Relaxed structures: W2TiSi2C5

In W2TiSi2C5, one Si atom in 8 (site 2 of 2) was replaced by Al, Ga or Sb. All runs used one cell of 40 atoms, in which the atoms and the lattice relaxed.

W2TiSi2C5 (P3m1), relaxed in HSE06:
{"group": "P3m1", "cell": {"a": 3.13, "c": 13.908}, "sites": [["C", "1a", 0, 0, 0.6556], ["C", "1b", "1/3", "2/3", 0.2584], ["C", "1b", "1/3", "2/3", 0.864], ["C", "1c", "2/3", "1/3", 0.0445], ["C", "1c", "2/3", "1/3", 0.4387], ["Si", "1b", "1/3", "2/3", 0.3997], ["Si", "1b", "1/3", "2/3", 0.9982], ["Ti", "1a", 0, 0, 0.8058], ["W", "1c", "2/3", "1/3", 0.1934], ["W", "1c", "2/3", "1/3", 0.5918]]}

Al substituting for Si (site 2 of 2) in W2TiSi2C5 (P3m1), 1 in 8, relaxed in r2SCAN:
{"group": "P3m1", "cell": {"a": 6.327, "c": 13.857}, "sites": [["Al", "1a", 0, 0, 0.3974], ["C", "1a", 0, 0, 0.2436], ["C", "1a", 0, 0, 0.8653], ["C", "1b", "1/3", "2/3", 0.0423], ["C", "1b", "1/3", "2/3", 0.4413], ["C", "1c", "2/3", "1/3", 0.645], ["C", "3d", 0.0114, 0.5057, 0.2615], ["C", "3d", 0.1694, 0.3388, 0.6558], ["C", "3d", 0.3339, 0.1669, 0.0447], ["C", "3d", 0.3458, 0.1729, 0.4419], ["C", "3d", 0.502, 0.004, 0.8624], ["Si", "1a", 0, 0, 0.9994], ["Si", "3d", 0.0004, 0.5002, 0.9974], ["Si", "3d", 0.5004, 0.0008, 0.4029], ["Ti", "1c", "2/3", "1/3", 0.801], ["Ti", "3d", 0.1658, 0.3315, 0.8064], ["W", "1b", "1/3", "2/3", 0.1935], ["W", "1b", "1/3", "2/3", 0.5919], ["W", "3d", 0.3256, 0.1628, 0.5921], ["W", "3d", 0.3495, 0.1747, 0.1945]]}

Al substituting for Si (site 2 of 2) in W2TiSi2C5 (P3m1), 1 in 8, relaxed in PBEsol:
{"group": "P3m1", "cell": {"a": 6.295, "c": 13.845}, "sites": [["Al", "1a", 0, 0, 0.3968], ["C", "1a", 0, 0, 0.2426], ["C", "1a", 0, 0, 0.8654], ["C", "1b", "1/3", "2/3", 0.042], ["C", "1b", "1/3", "2/3", 0.4417], ["C", "1c", "2/3", "1/3", 0.6439], ["C", "3d", 0.0124, 0.5062, 0.2617], ["C", "3d", 0.1703, 0.3405, 0.6571], ["C", "3d", 0.3339, 0.1669, 0.045], ["C", "3d", 0.3461, 0.173, 0.4429], ["C", "3d", 0.5028, 0.0055, 0.8621], ["Si", "1a", 0, 0, 0.9995], ["Si", "3d", 0.0002, 0.5001, 0.9973], ["Si", "3d", 0.5, 0.0001, 0.403], ["Ti", "1c", "2/3", "1/3", 0.7993], ["Ti", "3d", 0.1658, 0.3316, 0.8066], ["W", "1b", "1/3", "2/3", 0.1923], ["W", "1b", "1/3", "2/3", 0.5913], ["W", "3d", 0.3231, 0.1616, 0.5921], ["W", "3d", 0.3508, 0.1754, 0.1939]]}

Al substituting for Si (site 2 of 2) in W2TiSi2C5 (P3m1), 1 in 8, relaxed in HSE06:
{"group": "P3m1", "cell": {"a": 6.301, "c": 13.839}, "sites": [["Al", "1a", 0, 0, 0.3974], ["C", "1a", 0, 0, 0.2433], ["C", "1a", 0, 0, 0.865], ["C", "1b", "1/3", "2/3", 0.042], ["C", "1b", "1/3", "2/3", 0.4415], ["C", "1c", "2/3", "1/3", 0.6455], ["C", "3d", 0.0121, 0.506, 0.2612], ["C", "3d", 0.1695, 0.339, 0.6561], ["C", "3d", 0.3338, 0.1669, 0.0446], ["C", "3d", 0.3459, 0.173, 0.4425], ["C", "3d", 0.502, 0.0039, 0.8621], ["Si", "1a", 0, 0, 0.9996], ["Si", "3d", 0.0006, 0.5003, 0.9975], ["Si", "3d", 0.5003, 0.0006, 0.4032], ["Ti", "1c", "2/3", "1/3", 0.8011], ["Ti", "3d", 0.1657, 0.3314, 0.8063], ["W", "1b", "1/3", "2/3", 0.1932], ["W", "1b", "1/3", "2/3", 0.5916], ["W", "3d", 0.3263, 0.1631, 0.5923], ["W", "3d", 0.3495, 0.1748, 0.1942]]}

Ga substituting for Si (site 2 of 2) in W2TiSi2C5 (P3m1), 1 in 8, relaxed in r2SCAN:
{"group": "P3m1", "cell": {"a": 6.329, "c": 13.885}, "sites": [["C", "1a", 0, 0, 0.2406], ["C", "1a", 0, 0, 0.8652], ["C", "1b", "1/3", "2/3", 0.0422], ["C", "1b", "1/3", "2/3", 0.4414], ["C", "1c", "2/3", "1/3", 0.6461], ["C", "3d", 0.011, 0.5055, 0.2613], ["C", "3d", 0.1696, 0.3392, 0.6561], ["C", "3d", 0.3341, 0.167, 0.0442], ["C", "3d", 0.3493, 0.1747, 0.4427], ["C", "3d", 0.5019, 0.0039, 0.8624], ["Ga", "1a", 0, 0, 0.4005], ["Si", "1a", 0, 0, 0.9992], ["Si", "3d", 0.0005, 0.5003, 0.9972], ["Si", "3d", 0.5, 0.0001, 0.4022], ["Ti", "1c", "2/3", "1/3", 0.8013], ["Ti", "3d", 0.1659, 0.3318, 0.8067], ["W", "1b", "1/3", "2/3", 0.1933], ["W", "1b", "1/3", "2/3", 0.5923], ["W", "3d", 0.3258, 0.1629, 0.5928], ["W", "3d", 0.3497, 0.1748, 0.1937]]}

Ga substituting for Si (site 2 of 2) in W2TiSi2C5 (P3m1), 1 in 8, relaxed in PBEsol:
{"group": "P3m1", "cell": {"a": 6.295, "c": 13.874}, "sites": [["C", "1a", 0, 0, 0.2401], ["C", "1a", 0, 0, 0.8652], ["C", "1b", "1/3", "2/3", 0.042], ["C", "1b", "1/3", "2/3", 0.442], ["C", "1c", "2/3", "1/3", 0.645], ["C", "3d", 0.0118, 0.5059, 0.2615], ["C", "3d", 0.1704, 0.3408, 0.6574], ["C", "3d", 0.334, 0.167, 0.0444], ["C", "3d", 0.3491, 0.1745, 0.4435], ["C", "3d", 0.5027, 0.0053, 0.8621], ["Ga", "1a", 0, 0, 0.3999], ["Si", "1a", 0, 0, 0.9991], ["Si", "3d", 0.0004, 0.5002, 0.9971], ["Si", "3d", 0.0005, 0.5003, 0.4023], ["Ti", "1c", "2/3", "1/3", 0.7996], ["Ti", "3d", 0.166, 0.332, 0.8069], ["W", "1b", "1/3", "2/3", 0.1923], ["W", "1b", "1/3", "2/3", 0.5918], ["W", "3d", 0.3232, 0.1616, 0.5927], ["W", "3d", 0.3509, 0.1754, 0.1931]]}

Ga substituting for Si (site 2 of 2) in W2TiSi2C5 (P3m1), 1 in 8, relaxed in HSE06:
{"group": "P3m1", "cell": {"a": 6.302, "c": 13.871}, "sites": [["C", "1a", 0, 0, 0.2401], ["C", "1a", 0, 0, 0.8648], ["C", "1b", "1/3", "2/3", 0.0418], ["C", "1b", "1/3", "2/3", 0.4418], ["C", "1c", "2/3", "1/3", 0.6466], ["C", "3d", 0.0116, 0.5058, 0.2611], ["C", "3d", 0.1696, 0.3392, 0.6563], ["C", "3d", 0.334, 0.167, 0.044], ["C", "3d", 0.3495, 0.1748, 0.4433], ["C", "3d", 0.5018, 0.0036, 0.8621], ["Ga", "1a", 0, 0, 0.4006], ["Si", "1a", 0, 0, 0.9993], ["Si", "3d", 0.0001, 0.5, 0.4026], ["Si", "3d", 0.0007, 0.5004, 0.9973], ["Ti", "1c", "2/3", "1/3", 0.8017], ["Ti", "3d", 0.1658, 0.3316, 0.8065], ["W", "1b", "1/3", "2/3", 0.1931], ["W", "1b", "1/3", "2/3", 0.592], ["W", "3d", 0.3269, 0.1635, 0.593], ["W", "3d", 0.3499, 0.175, 0.1934]]}

Sb substituting for Si (site 2 of 2) in W2TiSi2C5 (P3m1), 1 in 8, relaxed in r2SCAN:
{"group": "P3m1", "cell": {"a": 6.314, "c": 14.067}, "sites": [["C", "1a", 0, 0, 0.2343], ["C", "1a", 0, 0, 0.8629], ["C", "1b", "1/3", "2/3", 0.044], ["C", "1b", "1/3", "2/3", 0.4437], ["C", "1c", "2/3", "1/3", 0.6705], ["C", "3d", 0.0068, 0.5034, 0.8646], ["C", "3d", 0.0111, 0.5056, 0.2626], ["C", "3d", 0.164, 0.3279, 0.6532], ["C", "3d", 0.3334, 0.1667, 0.0413], ["C", "3d", 0.3546, 0.1773, 0.4439], ["Sb", "1a", 0, 0, 0.3871], ["Si", "1a", 0, 0, 0.9961], ["Si", "3d", 0.0024, 0.5012, 0.401], ["Si", "3d", 0.003, 0.5015, 0.9976], ["Ti", "1c", "2/3", "1/3", 0.8137], ["Ti", "3d", 0.1676, 0.3352, 0.8044], ["W", "1b", "1/3", "2/3", 0.195], ["W", "1b", "1/3", "2/3", 0.5961], ["W", "3d", 0.3483, 0.1741, 0.5949], ["W", "3d", 0.362, 0.181, 0.1887]]}

Sb substituting for Si (site 2 of 2) in W2TiSi2C5 (P3m1), 1 in 8, relaxed in PBEsol:
{"group": "P3m1", "cell": {"a": 6.282, "c": 14.053}, "sites": [["C", "1a", 0, 0, 0.2333], ["C", "1a", 0, 0, 0.8627], ["C", "1b", "1/3", "2/3", 0.0438], ["C", "1b", "1/3", "2/3", 0.4447], ["C", "1c", "2/3", "1/3", 0.6697], ["C", "3d", 0.0066, 0.5033, 0.8643], ["C", "3d", 0.011, 0.5055, 0.2627], ["C", "3d", 0.1642, 0.3283, 0.6542], ["C", "3d", 0.3333, 0.1666, 0.0416], ["C", "3d", 0.3548, 0.1774, 0.4452], ["Sb", "1a", 0, 0, 0.3871], ["Si", "1a", 0, 0, 0.9959], ["Si", "3d", 0.0028, 0.5014, 0.9975], ["Si", "3d", 0.0029, 0.5014, 0.4009], ["Ti", "1c", "2/3", "1/3", 0.813], ["Ti", "3d", 0.1674, 0.3347, 0.804], ["W", "1b", "1/3", "2/3", 0.1934], ["W", "1b", "1/3", "2/3", 0.5955], ["W", "3d", 0.347, 0.1735, 0.5948], ["W", "3d", 0.3606, 0.1803, 0.1884]]}

Sb substituting for Si (site 2 of 2) in W2TiSi2C5 (P3m1), 1 in 8, relaxed in HSE06:
{"group": "P3m1", "cell": {"a": 6.288, "c": 14.044}, "sites": [["C", "1a", 0, 0, 0.2354], ["C", "1a", 0, 0, 0.8622], ["C", "1b", "1/3", "2/3", 0.0441], ["C", "1b", "1/3", "2/3", 0.4443], ["C", "1c", "2/3", "1/3", 0.6735], ["C", "3d", 0.0087, 0.5043, 0.8643], ["C", "3d", 0.0102, 0.5051, 0.2625], ["C", "3d", 0.1632, 0.3265, 0.652], ["C", "3d", 0.3334, 0.1667, 0.0412], ["C", "3d", 0.3535, 0.1768, 0.4438], ["Sb", "1a", 0, 0, 0.3869], ["Si", "1a", 0, 0, 0.9962], ["Si", "3d", 0.0022, 0.5011, 0.4012], ["Si", "3d", 0.0038, 0.5019, 0.9979], ["Ti", "1c", "2/3", "1/3", 0.8151], ["Ti", "3d", 0.1679, 0.3358, 0.8039], ["W", "1b", "1/3", "2/3", 0.1958], ["W", "1b", "1/3", "2/3", 0.5968], ["W", "3d", 0.3514, 0.1757, 0.5946], ["W", "3d", 0.361, 0.1805, 0.1885]]}
